Relaxed structures: CoNiSi2As2

In CoNiSi2As2, every As atom was replaced by P, Sb or Bi. Each began in the structure of CoNiSi2As2, and the atoms and the lattice relaxed within its symmetry.

CoNiSi2Sb2 (R3m), held on the lattice of CoNiSi2As2, relaxed in PBE (VASP):
{"group": "R3m", "cell": {"a": 4.081, "c": 18.541}, "sites": [["Co", "3a", 0, 0, 0.9986], ["Ni", "3a", 0, 0, 0.4979], ["Sb", "3a", 0, 0, 0.1287], ["Sb", "3a", 0, 0, 0.6292], ["Si", "3a", 0, 0, 0.3715], ["Si", "3a", 0, 0, 0.8741]]}
